Monoclinic Ba2SrMgSe2S2 from first principles

This crystal was built from Ba2SrCaS4 (P2/m) by replacing Ca by Mg, then making a 2 + 2 superlattice of S and Se (100) planes (on the ordered crystal's own axes).

Method
We optimised the atoms and lattice with plane-wave HSE06 in VASP, keeping the symmetry. For comparison we relaxed it with r2SCAN (VASP) and the machine-learned potential MACE-MPA-0.

Computing times, on virtual CPUs of a shared Intel Xeon server
Method | k-points | One run
HSE06 (VASP) | 4×2×1 | 8.6 min on 16 CPUs
r2SCAN (VASP) | 6×4×2 | 4.3 min on 16 CPUs
HSE12 (VASP) | 4×2×1 | 4.8 min on 12 CPUs
MACE-MPA-0 | n/a | under 1 s on 1 CPU
One run is the wall time to compute the 16-atom cell from scratch, at fixed geometry with those k-points, plus any analysis of its bands, orbitals and charges, which differs between methods. Semilocal runs correct the energies, forces and stresses of HSE06 (VASP) for a coarse k-mesh, and a single run's time leaves them out.

A machine-learned potential finds that this structure, once disturbed, distorts and gains at least 9 meV per atom. The formation energy's elemental references include the S8 molecule. The HSE06 k-mesh is coarse, which can put its gap about 0.05 eV off.

Properties
Band gap (eV): HSE06 gives 2.73, r2SCAN gives 2.24
Formation energy (eV/atom): HSE06 gives −1.972, r2SCAN gives −2.081, MACE-MPA-0 gives −1.788
Volume per atom (Å³): HSE06 gives 29.07, r2SCAN gives 29.27, MACE-MPA-0 gives 29.77
Bulk modulus (GPa): MACE-MPA-0 gives 45

In HSE06 the gap is indirect; the valence edge is mainly Se p.

Stability
At 0 K, MACE-MPA-0 finds it unstable, with imaginary vibration at the zone centre (down to 84i cm⁻¹).

Structure
The crystal is monoclinic (P2/m). Its primitive cell in POSCAR format:
Ba2SrMgSe2S2
1.0
4.3535 0 0
0 7.5338 0.0019
0 2.5325 14.1817
Se S Mg Sr Ba
4 4 2 2 4
Direct
0 0.6004 0.123
0 0.8996 0.377
0.5 0.1495 0.1336
0.5 0.3505 0.3664
0 0.0917 0.6339
0 0.4083 0.8661
0.5 0.6419 0.6399
0.5 0.8581 0.8601
0 0.25 0.25
0 0.75 0.75
0.5 0.507 0.989
0.5 0.993 0.511
0 0.0023 0.9932
0 0.4977 0.5068
0.5 0.75 0.25
0.5 0.25 0.75